Relaxed structures: HgZn5Se2Te4

In HgZn5Se2Te4, every Hg atom was replaced by Mg or Cd. Each began in the structure of HgZn5Se2Te4, and the atoms and the lattice relaxed within its symmetry.

HgZn5Se2Te4 (P3m1), relaxed in r2SCAN (our DFT code):
{"group": "P3m1", "cell": {"a": 4.27, "c": 21.068}, "sites": [["Hg", "1a", 0, 0, 0.1636], ["Se", "1a", 0, 0, 0.6268], ["Se", "1c", "2/3", "1/3", 0.1153], ["Te", "1a", 0, 0, 0.2969], ["Te", "1a", 0, 0, 0.9555], ["Te", "1c", "2/3", "1/3", 0.4658], ["Te", "1c", "2/3", "1/3", 0.7862], ["Zn", "1a", 0, 0, 0.5101], ["Zn", "1a", 0, 0, 0.8301], ["Zn", "1c", "2/3", "1/3", 0.3402], ["Zn", "1c", "2/3", "1/3", 0.6605], ["Zn", "1c", "2/3", "1/3", 0.999]]}

HgZn5Se2Te4 (P3m1), relaxed in LDA (CP2K):
{"group": "P3m1", "cell": {"a": 4.207, "c": 20.763}, "sites": [["Hg", "1a", 0, 0, 0.1632], ["Se", "1a", 0, 0, 0.6271], ["Se", "1c", "2/3", "1/3", 0.1155], ["Te", "1a", 0, 0, 0.2968], ["Te", "1a", 0, 0, 0.9556], ["Te", "1c", "2/3", "1/3", 0.4659], ["Te", "1c", "2/3", "1/3", 0.7862], ["Zn", "1a", 0, 0, 0.5101], ["Zn", "1a", 0, 0, 0.8301], ["Zn", "1c", "2/3", "1/3", 0.3402], ["Zn", "1c", "2/3", "1/3", 0.6603], ["Zn", "1c", "2/3", "1/3", 0.999]]}

MgZn5Se2Te4 (P3m1), relaxed in PBEsol (our DFT code):
{"group": "P3m1", "cell": {"a": 4.223, "c": 20.793}, "sites": [["Mg", "1a", 0, 0, 0.1587], ["Se", "1a", 0, 0, 0.6269], ["Se", "1c", "2/3", "1/3", 0.1199], ["Te", "1a", 0, 0, 0.2935], ["Te", "1a", 0, 0, 0.9578], ["Te", "1c", "2/3", "1/3", 0.4646], ["Te", "1c", "2/3", "1/3", 0.7873], ["Zn", "1a", 0, 0, 0.509], ["Zn", "1a", 0, 0, 0.8314], ["Zn", "1c", "2/3", "1/3", 0.0024], ["Zn", "1c", "2/3", "1/3", 0.3383], ["Zn", "1c", "2/3", "1/3", 0.6603]]}

CdZn5Se2Te4 (P3m1), relaxed in PBEsol (our DFT code):
{"group": "P3m1", "cell": {"a": 4.233, "c": 20.884}, "sites": [["Cd", "1a", 0, 0, 0.162], ["Se", "1a", 0, 0, 0.627], ["Se", "1c", "2/3", "1/3", 0.1166], ["Te", "1a", 0, 0, 0.296], ["Te", "1a", 0, 0, 0.956], ["Te", "1c", "2/3", "1/3", 0.4656], ["Te", "1c", "2/3", "1/3", 0.7865], ["Zn", "1a", 0, 0, 0.5098], ["Zn", "1a", 0, 0, 0.8304], ["Zn", "1c", "2/3", "1/3", 0.3399], ["Zn", "1c", "2/3", "1/3", 0.6603], ["Zn", "1c", "2/3", "1/3", 0.9998]]}

CdZn5Se2Te4 (P3m1), relaxed in LDA (CP2K):
{"group": "P3m1", "cell": {"a": 4.202, "c": 20.75}, "sites": [["Cd", "1a", 0, 0, 0.1621], ["Se", "1a", 0, 0, 0.627], ["Se", "1c", "2/3", "1/3", 0.1164], ["Te", "1a", 0, 0, 0.2962], ["Te", "1a", 0, 0, 0.956], ["Te", "1c", "2/3", "1/3", 0.4657], ["Te", "1c", "2/3", "1/3", 0.7864], ["Zn", "1a", 0, 0, 0.5099], ["Zn", "1a", 0, 0, 0.8304], ["Zn", "1c", "2/3", "1/3", 0.34], ["Zn", "1c", "2/3", "1/3", 0.6603], ["Zn", "1c", "2/3", "1/3", 0.9997]]}
